Relaxed structures: K2NaSbCl6

In K2NaSbCl6, one K atom in 8 (site 2 of 2) was replaced by Sr, Cs or Ra. All runs used one cell of 40 atoms, in which the atoms and the lattice relaxed.

K2NaSbCl6 (R3), relaxed in r2SCAN (our DFT code):
{"group": "R3", "cell": {"a": 7.467, "c": 18.318}, "sites": [["Cl", "9b", 0.0787, 0.3347, 0.7953], ["Cl", "9b", 0.0873, 0.7315, 0.2972], ["K", "3a", 0, 0, 0.4937], ["K", "3a", 0, 0, 0.9996], ["Na", "3a", 0, 0, 0.2212], ["Sb", "3a", 0, 0, 0.7174]]}

K2NaSbCl6 (R3), relaxed in PBEsol (our DFT code):
{"group": "R3", "cell": {"a": 7.425, "c": 18.303}, "sites": [["Cl", "9b", 0.0016, 0.4106, 0.5387], ["Cl", "9b", 0.0245, 0.6052, 0.0364], ["K", "3a", 0, 0, 0.5052], ["K", "3a", 0, 0, 0.9994], ["Na", "3a", 0, 0, 0.7785], ["Sb", "3a", 0, 0, 0.2826]]}

K2NaSbCl6 (R3), relaxed in r2SCAN+D3(BJ)-ATM (our DFT code):
{"group": "R3", "cell": {"a": 7.456, "c": 17.89}, "sites": [["Cl", "9b", 0.0796, 0.3351, 0.7976], ["Cl", "9b", 0.0872, 0.7335, 0.2977], ["K", "3a", 0, 0, 0.4883], ["K", "3a", 0, 0, 0.9946], ["Na", "3a", 0, 0, 0.2219], ["Sb", "3a", 0, 0, 0.7185]]}

K2NaSbCl6 (R3), relaxed in r2SCAN0 (our DFT code):
{"group": "R3", "cell": {"a": 7.45, "c": 18.251}, "sites": [["Cl", "9b", 0.0018, 0.4129, 0.5381], ["Cl", "9b", 0.0237, 0.6007, 0.0356], ["K", "3a", 0, 0, 0.0013], ["K", "3a", 0, 0, 0.5072], ["Na", "3a", 0, 0, 0.7788], ["Sb", "3a", 0, 0, 0.2823]]}

K2NaSbCl6 (R3), relaxed in PBEsol+D3(BJ) (SIESTA):
{"group": "R3", "cell": {"a": 7.44, "c": 17.371}, "sites": [["Cl", "9b", 0.0764, 0.3382, 0.7991], ["Cl", "9b", 0.0812, 0.7246, 0.2955], ["K", "3a", 0, 0, 0.4858], ["K", "3a", 0, 0, 0.9944], ["Na", "3a", 0, 0, 0.225], ["Sb", "3a", 0, 0, 0.7202]]}

Sr substituting for K (site 2 of 2) in K2NaSbCl6 (R3), 1 in 8, relaxed in r2SCAN (our DFT code):
{"group": "R3", "cell": {"a": 14.916, "c": 18.623}, "sites": [["Cl", "9b", 0.0068, 0.7084, 0.9649], ["Cl", "9b", 0.0127, 0.2108, 0.9592], ["Cl", "9b", 0.0133, 0.8238, 0.4645], ["Cl", "9b", 0.0219, 0.151, 0.6272], ["Cl", "9b", 0.0332, 0.3653, 0.1235], ["Cl", "9b", 0.0432, 0.8784, 0.1254], ["Cl", "9b", 0.1646, 0.1261, 0.8004], ["Cl", "9b", 0.1792, 0.0454, 0.2948], ["K", "3a", 0, 0, 0.9951], ["K", "9b", 0.0067, 0.5049, 0.0026], ["K", "9b", 0.1647, 0.8263, 0.8286], ["Na", "3a", 0, 0, 0.2199], ["Na", "9b", 0.0044, 0.4988, 0.2213], ["Sb", "3a", 0, 0, 0.7251], ["Sb", "9b", 0.0014, 0.4987, 0.7153], ["Sr", "3a", 0, 0, 0.5133]]}

Sr substituting for K (site 2 of 2) in K2NaSbCl6 (R3), 1 in 8, relaxed in PBEsol (our DFT code):
{"group": "R3", "cell": {"a": 14.77, "c": 18.743}, "sites": [["Cl", "9b", 0.0084, 0.8207, 0.462], ["Cl", "9b", 0.0098, 0.7079, 0.9641], ["Cl", "9b", 0.013, 0.21, 0.9614], ["Cl", "9b", 0.022, 0.1494, 0.6229], ["Cl", "9b", 0.0345, 0.3675, 0.124], ["Cl", "9b", 0.0401, 0.8738, 0.1256], ["Cl", "9b", 0.1672, 0.1273, 0.7984], ["Cl", "9b", 0.1798, 0.0423, 0.295], ["K", "3a", 0, 0, 0.0014], ["K", "9b", 0.0027, 0.5023, 0.0053], ["K", "9b", 0.1656, 0.8302, 0.8325], ["Na", "3a", 0, 0, 0.2196], ["Na", "9b", 0.0028, 0.5002, 0.2209], ["Sb", "3a", 0, 0, 0.7218], ["Sb", "9b", 0, 0.4982, 0.7153], ["Sr", "3a", 0, 0, 0.5116]]}

Sr substituting for K (site 2 of 2) in K2NaSbCl6 (R3), 1 in 8, relaxed in r2SCAN+D3(BJ)-ATM (our DFT code):
{"group": "R3", "cell": {"a": 14.88, "c": 18.273}, "sites": [["Cl", "9b", 0.0054, 0.7074, 0.9653], ["Cl", "9b", 0.0117, 0.2096, 0.9585], ["Cl", "9b", 0.0147, 0.8238, 0.4646], ["Cl", "9b", 0.0217, 0.1509, 0.6276], ["Cl", "9b", 0.0327, 0.3655, 0.1246], ["Cl", "9b", 0.0434, 0.8795, 0.1272], ["Cl", "9b", 0.1653, 0.1281, 0.8], ["Cl", "9b", 0.178, 0.046, 0.2955], ["K", "3a", 0, 0, 0.9938], ["K", "9b", 0.0076, 0.5048, 0.9998], ["K", "9b", 0.1654, 0.826, 0.827], ["Na", "3a", 0, 0, 0.2212], ["Na", "9b", 0.0038, 0.4983, 0.2218], ["Sb", "3a", 0, 0, 0.7255], ["Sb", "9b", 0.0017, 0.4994, 0.7165], ["Sr", "3a", 0, 0, 0.5109]]}

Cs substituting for K (site 2 of 2) in K2NaSbCl6 (R3), 1 in 8, relaxed in r2SCAN (our DFT code):
{"group": "R3", "cell": {"a": 15.015, "c": 18.259}, "sites": [["Cl", "9b", 0.0012, 0.293, 0.5351], ["Cl", "9b", 0.0416, 0.878, 0.201], ["Cl", "9b", 0.0455, 0.174, 0.699], ["Cl", "9b", 0.0463, 0.6786, 0.7027], ["Cl", "9b", 0.1078, 0.6676, 0.2015], ["Cl", "9b", 0.134, 0.4548, 0.7033], ["Cl", "9b", 0.1606, 0.0383, 0.3654], ["Cl", "9b", 0.1616, 0.1261, 0.8752], ["Cs", "3a", 0, 0, 0.5303], ["K", "3a", 0, 0, 0.0114], ["K", "9b", 0.0019, 0.4993, 0.0013], ["K", "9b", 0.1674, 0.8315, 0.8426], ["Na", "3a", 0, 0, 0.7805], ["Na", "9b", 0.0019, 0.4986, 0.7775], ["Sb", "3a", 0, 0, 0.2817], ["Sb", "9b", 0.1662, 0.829, 0.6153]]}

Cs substituting for K (site 2 of 2) in K2NaSbCl6 (R3), 1 in 8, relaxed in PBEsol (our DFT code):
{"group": "R3", "cell": {"a": 14.913, "c": 18.29}, "sites": [["Cl", "9b", 0.0012, 0.7764, 0.4642], ["Cl", "9b", 0.0135, 0.7107, 0.9626], ["Cl", "9b", 0.0143, 0.2114, 0.9622], ["Cl", "9b", 0.0333, 0.8724, 0.1238], ["Cl", "9b", 0.0337, 0.1575, 0.6321], ["Cl", "9b", 0.0403, 0.3715, 0.1305], ["Cl", "9b", 0.1645, 0.1246, 0.7969], ["Cl", "9b", 0.1738, 0.0438, 0.3026], ["Cs", "3a", 0, 0, 0.4716], ["K", "3a", 0, 0, 0.9927], ["K", "9b", 0.0016, 0.5016, 0.494], ["K", "9b", 0.1663, 0.3352, 0.3351], ["Na", "3a", 0, 0, 0.2201], ["Na", "9b", 0.1649, 0.3349, 0.5565], ["Sb", "3a", 0, 0, 0.7171], ["Sb", "9b", 0.0033, 0.5041, 0.718]]}

Cs substituting for K (site 2 of 2) in K2NaSbCl6 (R3), 1 in 8, relaxed in r2SCAN+D3(BJ)-ATM (our DFT code):
{"group": "R3", "cell": {"a": 14.973, "c": 17.92}, "sites": [["Cl", "9b", 0.0009, 0.2929, 0.5335], ["Cl", "9b", 0.0402, 0.8785, 0.1973], ["Cl", "9b", 0.0443, 0.174, 0.7003], ["Cl", "9b", 0.0456, 0.6788, 0.7034], ["Cl", "9b", 0.1092, 0.6686, 0.2003], ["Cl", "9b", 0.1338, 0.4554, 0.7029], ["Cl", "9b", 0.1614, 0.1267, 0.8747], ["Cl", "9b", 0.1634, 0.0395, 0.3631], ["Cs", "3a", 0, 0, 0.5303], ["K", "3a", 0, 0, 0.0164], ["K", "9b", 0.0016, 0.4995, 0.0046], ["K", "9b", 0.1675, 0.3355, 0.847], ["Na", "3a", 0, 0, 0.7807], ["Na", "9b", 0.0019, 0.4988, 0.7766], ["Sb", "3a", 0, 0, 0.2796], ["Sb", "9b", 0.1663, 0.8295, 0.6149]]}

Cs substituting for K (site 2 of 2) in K2NaSbCl6 (R3), 1 in 8, relaxed in r2SCAN0 (our DFT code):
{"group": "R3", "cell": {"a": 14.972, "c": 18.203}, "sites": [["Cl", "9b", 0.0007, 0.2931, 0.5349], ["Cl", "9b", 0.0411, 0.8784, 0.2006], ["Cl", "9b", 0.046, 0.1744, 0.699], ["Cl", "9b", 0.0471, 0.6796, 0.7023], ["Cl", "9b", 0.1078, 0.6681, 0.2017], ["Cl", "9b", 0.1345, 0.4542, 0.7029], ["Cl", "9b", 0.1605, 0.0385, 0.3649], ["Cl", "9b", 0.1619, 0.1266, 0.8761], ["Cs", "3a", 0, 0, 0.5303], ["K", "3a", 0, 0, 0.0122], ["K", "9b", 0.0019, 0.4992, 0.0016], ["K", "9b", 0.1675, 0.8317, 0.8431], ["Na", "3a", 0, 0, 0.7808], ["Na", "9b", 0.0021, 0.4985, 0.7773], ["Sb", "3a", 0, 0, 0.2812], ["Sb", "9b", 0.1658, 0.8289, 0.615]]}

Cs substituting for K (site 2 of 2) in K2NaSbCl6 (R3), 1 in 8, relaxed in PBEsol+D3(BJ) (SIESTA):
{"group": "R3", "cell": {"a": 14.918, "c": 17.424}, "sites": [["Cl", "9b", 0.0383, 0.3715, 0.1988], ["Cl", "9b", 0.0385, 0.8735, 0.1969], ["Cl", "9b", 0.0408, 0.1739, 0.7002], ["Cl", "9b", 0.0417, 0.6801, 0.7057], ["Cl", "9b", 0.1134, 0.6685, 0.1976], ["Cl", "9b", 0.1371, 0.4575, 0.7057], ["Cl", "9b", 0.159, 0.1278, 0.8736], ["Cl", "9b", 0.1603, 0.0338, 0.3667], ["Cs", "3a", 0, 0, 0.5322], ["K", "3a", 0, 0, 0.0172], ["K", "9b", 0.0012, 0.4998, 0.0045], ["K", "9b", 0.1674, 0.8325, 0.8485], ["Na", "3a", 0, 0, 0.7786], ["Na", "9b", 0.002, 0.4997, 0.7739], ["Sb", "3a", 0, 0, 0.2794], ["Sb", "9b", 0.1668, 0.8304, 0.6132]]}

Ra substituting for K (site 2 of 2) in K2NaSbCl6 (R3), 1 in 8, spin-polarized, relaxed in r2SCAN (our DFT code):
{"group": "R3", "cell": {"a": 15.205, "c": 17.703}, "sites": [["Cl", "9b", 0.0313, 0.3588, 0.207], ["Cl", "9b", 0.034, 0.1574, 0.6852], ["Cl", "9b", 0.0341, 0.8726, 0.208], ["Cl", "9b", 0.0465, 0.6727, 0.6968], ["Cl", "9b", 0.1268, 0.6751, 0.2005], ["Cl", "9b", 0.1363, 0.459, 0.7005], ["Cl", "9b", 0.1471, 0.0207, 0.3832], ["Cl", "9b", 0.1597, 0.1233, 0.8699], ["K", "3a", 0, 0, 0.0071], ["K", "9b", 0.0024, 0.5075, 0.5043], ["K", "9b", 0.1629, 0.8285, 0.3405], ["Na", "3a", 0, 0, 0.7784], ["Na", "9b", 0.0038, 0.4986, 0.7775], ["Ra", "3a", 0, 0, 0.5373], ["Sb", "3a", 0, 0, 0.2884], ["Sb", "9b", 0.1668, 0.3382, 0.6105]]}

Ra substituting for K (site 2 of 2) in K2NaSbCl6 (R3), 1 in 8, spin-polarized, relaxed in PBEsol (our DFT code):
{"group": "R3", "cell": {"a": 15.076, "c": 17.773}, "sites": [["Cl", "9b", 0.0299, 0.3599, 0.206], ["Cl", "9b", 0.0341, 0.1558, 0.6813], ["Cl", "9b", 0.035, 0.8718, 0.2114], ["Cl", "9b", 0.0443, 0.676, 0.6986], ["Cl", "9b", 0.1275, 0.6749, 0.2007], ["Cl", "9b", 0.1381, 0.459, 0.7021], ["Cl", "9b", 0.1451, 0.0183, 0.3861], ["Cl", "9b", 0.1596, 0.1259, 0.8711], ["K", "3a", 0, 0, 0.0039], ["K", "9b", 0, 0.5063, 0.5029], ["K", "9b", 0.165, 0.8305, 0.3371], ["Na", "3a", 0, 0, 0.7784], ["Na", "9b", 0.0046, 0.4995, 0.7768], ["Ra", "3a", 0, 0, 0.5363], ["Sb", "3a", 0, 0, 0.2911], ["Sb", "9b", 0.167, 0.3367, 0.6105]]}

Ra substituting for K (site 2 of 2) in K2NaSbCl6 (R3), 1 in 8, spin-polarized, relaxed in r2SCAN+D3(BJ)-ATM (our DFT code):
{"group": "R3", "cell": {"a": 15.149, "c": 17.401}, "sites": [["Cl", "9b", 0.0312, 0.3568, 0.2068], ["Cl", "9b", 0.0328, 0.1577, 0.6863], ["Cl", "9b", 0.0341, 0.8724, 0.2055], ["Cl", "9b", 0.0458, 0.6712, 0.6962], ["Cl", "9b", 0.1265, 0.6746, 0.1996], ["Cl", "9b", 0.1362, 0.4599, 0.7004], ["Cl", "9b", 0.1481, 0.0209, 0.3827], ["Cl", "9b", 0.1599, 0.1236, 0.8691], ["K", "3a", 0, 0, 0.0105], ["K", "9b", 0.0025, 0.508, 0.5067], ["K", "9b", 0.1618, 0.8276, 0.3428], ["Na", "3a", 0, 0, 0.7785], ["Na", "9b", 0.0034, 0.4982, 0.7771], ["Ra", "3a", 0, 0, 0.5378], ["Sb", "3a", 0, 0, 0.2868], ["Sb", "9b", 0.166, 0.3382, 0.61]]}

Ra substituting for K (site 2 of 2) in K2NaSbCl6 (R3), 1 in 8, spin-polarized, relaxed in r2SCAN0 (our DFT code):
{"group": "R3", "cell": {"a": 15.162, "c": 17.646}, "sites": [["Cl", "9b", 0.0304, 0.3584, 0.2071], ["Cl", "9b", 0.0321, 0.1569, 0.6852], ["Cl", "9b", 0.0334, 0.8722, 0.2078], ["Cl", "9b", 0.0488, 0.6728, 0.6958], ["Cl", "9b", 0.1266, 0.6748, 0.2001], ["Cl", "9b", 0.1363, 0.458, 0.6998], ["Cl", "9b", 0.1464, 0.0205, 0.3829], ["Cl", "9b", 0.1595, 0.1212, 0.8705], ["K", "3a", 0, 0, 0.009], ["K", "9b", 0.0036, 0.5084, 0.5049], ["K", "9b", 0.1615, 0.8275, 0.3408], ["Na", "3a", 0, 0, 0.7778], ["Na", "9b", 0.0035, 0.498, 0.7777], ["Ra", "3a", 0, 0, 0.5387], ["Sb", "3a", 0, 0, 0.2885], ["Sb", "9b", 0.1668, 0.3391, 0.6104]]}
